Relaxed structures: InBiO2

In InBiO2, one In atom in 7 was replaced by Cd or Pb. All runs used one cell of 28 atoms, in which the atoms and the lattice relaxed.

InBiO2 (R-3m), relaxed in r2SCAN+rVV10+SOC (our DFT code):
{"group": "R-3m", "cell": {"a": 3.336, "c": 20.749}, "sites": [["Bi", "3a", 0, 0, 0], ["In", "3b", 0, 0, 0.5], ["O", "6c", 0, 0, 0.115]]}

InBiO2 (R-3m), relaxed in HSE03 (our DFT code):
{"group": "R-3m", "cell": {"a": 3.347, "c": 20.675}, "sites": [["Bi", "3a", 0, 0, 0], ["In", "3b", 0, 0, 0.5], ["O", "6c", 0, 0, 0.1148]]}

InBiO2 (R-3m), relaxed in HSE06 (our DFT code):
{"group": "R-3m", "cell": {"a": 3.345, "c": 20.664}, "sites": [["Bi", "3a", 0, 0, 0], ["In", "3b", 0, 0, 0.5], ["O", "6c", 0, 0, 0.1148]]}

InBiO2 (R-3m), relaxed in LDA (CP2K):
{"group": "R-3m", "cell": {"a": 3.328, "c": 20.585}, "sites": [["Bi", "3a", 0, 0, 0], ["In", "3b", 0, 0, 0.5], ["O", "6c", 0, 0, 0.1147]]}

Cd substituting for In in InBiO2 (R-3m), 1 in 7, relaxed in r2SCAN (our DFT code):
{"group": "R-3", "cell": {"a": 8.873, "c": 20.617}, "sites": [["Bi", "3b", 0, 0, 0.5], ["Bi", "18f", 0.0483, 0.8086, 0.1651], ["Cd", "3a", 0, 0, 0], ["In", "18f", 0.0465, 0.8088, 0.6668], ["O", "6c", 0, 0, 0.3857], ["O", "18f", 0.0466, 0.8097, 0.2809], ["O", "18f", 0.0511, 0.7989, 0.0538]]}

Cd substituting for In in InBiO2 (R-3m), 1 in 7, relaxed in PBEsol (our DFT code):
{"group": "R-3", "cell": {"a": 8.851, "c": 20.588}, "sites": [["Bi", "3b", 0, 0, 0.5], ["Bi", "18f", 0.0479, 0.8084, 0.1654], ["Cd", "3a", 0, 0, 0], ["In", "18f", 0.0468, 0.8088, 0.6667], ["O", "6c", 0, 0, 0.386], ["O", "18f", 0.0467, 0.8097, 0.2805], ["O", "18f", 0.0508, 0.7996, 0.0539]]}

Cd substituting for In in InBiO2 (R-3m), 1 in 7, relaxed in r2SCAN+rVV10+SOC (our DFT code):
{"group": "R-3", "cell": {"a": 8.848, "c": 20.623}, "sites": [["Bi", "3a", 0, 0, 0], ["Bi", "18f", 0.048, 0.2395, 0.6651], ["Cd", "3b", 0, 0, 0.5], ["In", "18f", 0.0464, 0.2376, 0.1668], ["O", "6c", 0, 0, 0.1145], ["O", "18f", 0.0465, 0.2369, 0.7811], ["O", "18f", 0.0511, 0.2519, 0.5536]]}

Cd substituting for In in InBiO2 (R-3m), 1 in 7, relaxed in HSE03 (our DFT code):
{"group": "R-3", "cell": {"a": 8.863, "c": 20.567}, "sites": [["Bi", "3a", 0, 0, 0], ["Bi", "18f", 0.0485, 0.2399, 0.665], ["Cd", "3b", 0, 0, 0.5], ["In", "18f", 0.0464, 0.2376, 0.1668], ["O", "6c", 0, 0, 0.1142], ["O", "18f", 0.0465, 0.2369, 0.7809], ["O", "18f", 0.0512, 0.2525, 0.5539]]}

Cd substituting for In in InBiO2 (R-3m), 1 in 7, relaxed in HSE06 (our DFT code):
{"group": "R-3", "cell": {"a": 8.856, "c": 20.556}, "sites": [["Bi", "3a", 0, 0, 0], ["Bi", "18f", 0.0485, 0.2399, 0.665], ["Cd", "3b", 0, 0, 0.5], ["In", "18f", 0.0464, 0.2375, 0.1668], ["O", "6c", 0, 0, 0.1142], ["O", "18f", 0.0465, 0.2368, 0.7809], ["O", "18f", 0.0512, 0.2525, 0.5539]]}

Cd substituting for In in InBiO2 (R-3m), 1 in 7, relaxed in LDA (CP2K):
{"group": "R-3", "cell": {"a": 8.81, "c": 20.481}, "sites": [["Bi", "3a", 0, 0, 0], ["Bi", "18f", 0.0483, 0.2397, 0.6655], ["Cd", "3b", 0, 0, 0.5], ["In", "18f", 0.0468, 0.238, 0.1667], ["O", "6c", 0, 0, 0.1142], ["O", "18f", 0.0467, 0.2369, 0.7807], ["O", "18f", 0.0508, 0.2512, 0.5537]]}

Pb substituting for In in InBiO2 (R-3m), 1 in 7, relaxed in r2SCAN (our DFT code):
{"group": "R-3", "cell": {"a": 8.956, "c": 20.706}, "sites": [["Bi", "3a", 0, 0, 0], ["Bi", "18f", 0.0487, 0.243, 0.6663], ["In", "18f", 0.0427, 0.2334, 0.1666], ["O", "6c", 0, 0, 0.1144], ["O", "18f", 0.0442, 0.2355, 0.7812], ["O", "18f", 0.0542, 0.2669, 0.555], ["Pb", "3b", 0, 0, 0.5]]}

Pb substituting for In in InBiO2 (R-3m), 1 in 7, relaxed in PBEsol (our DFT code):
{"group": "R-3", "cell": {"a": 8.926, "c": 20.696}, "sites": [["Bi", "3a", 0, 0, 0], ["Bi", "18f", 0.0484, 0.2424, 0.6667], ["In", "18f", 0.0431, 0.2339, 0.1665], ["O", "6c", 0, 0, 0.114], ["O", "18f", 0.0442, 0.2356, 0.7811], ["O", "18f", 0.0534, 0.2638, 0.5551], ["Pb", "3b", 0, 0, 0.5]]}

Pb substituting for In in InBiO2 (R-3m), 1 in 7, relaxed in r2SCAN+rVV10+SOC (our DFT code):
{"group": "R-3", "cell": {"a": 8.919, "c": 20.741}, "sites": [["Bi", "3b", 0, 0, 0.5], ["Bi", "18f", 0.0485, 0.806, 0.1665], ["In", "18f", 0.0428, 0.8092, 0.6665], ["O", "6c", 0, 0, 0.3854], ["O", "18f", 0.044, 0.8085, 0.2815], ["O", "18f", 0.0538, 0.7888, 0.0549], ["Pb", "3a", 0, 0, 0]]}

Pb substituting for In in InBiO2 (R-3m), 1 in 7, relaxed in HSE03 (our DFT code):
{"group": "R-3", "cell": {"a": 8.946, "c": 20.654}, "sites": [["Bi", "3a", 0, 0, 0], ["Bi", "18f", 0.0488, 0.2433, 0.6661], ["In", "18f", 0.0425, 0.2333, 0.1666], ["O", "6c", 0, 0, 0.1143], ["O", "18f", 0.0442, 0.2355, 0.7812], ["O", "18f", 0.0543, 0.2672, 0.5552], ["Pb", "3b", 0, 0, 0.5]]}

Pb substituting for In in InBiO2 (R-3m), 1 in 7, relaxed in HSE06 (our DFT code):
{"group": "R-3", "cell": {"a": 8.939, "c": 20.641}, "sites": [["Bi", "3a", 0, 0, 0], ["Bi", "18f", 0.0489, 0.2434, 0.666], ["In", "18f", 0.0425, 0.2333, 0.1666], ["O", "6c", 0, 0, 0.1142], ["O", "18f", 0.0441, 0.2355, 0.7812], ["O", "18f", 0.0544, 0.2675, 0.5552], ["Pb", "3b", 0, 0, 0.5]]}

Pb substituting for In in InBiO2 (R-3m), 1 in 7, relaxed in LDA (CP2K):
{"group": "R-3", "cell": {"a": 8.873, "c": 20.593}, "sites": [["Bi", "3b", 0, 0, 0.5], ["Bi", "18f", 0.0486, 0.8062, 0.1666], ["In", "18f", 0.0437, 0.8092, 0.6666], ["O", "6c", 0, 0, 0.3858], ["O", "18f", 0.0448, 0.8088, 0.2812], ["O", "18f", 0.0526, 0.7929, 0.0545], ["Pb", "3a", 0, 0, 0]]}
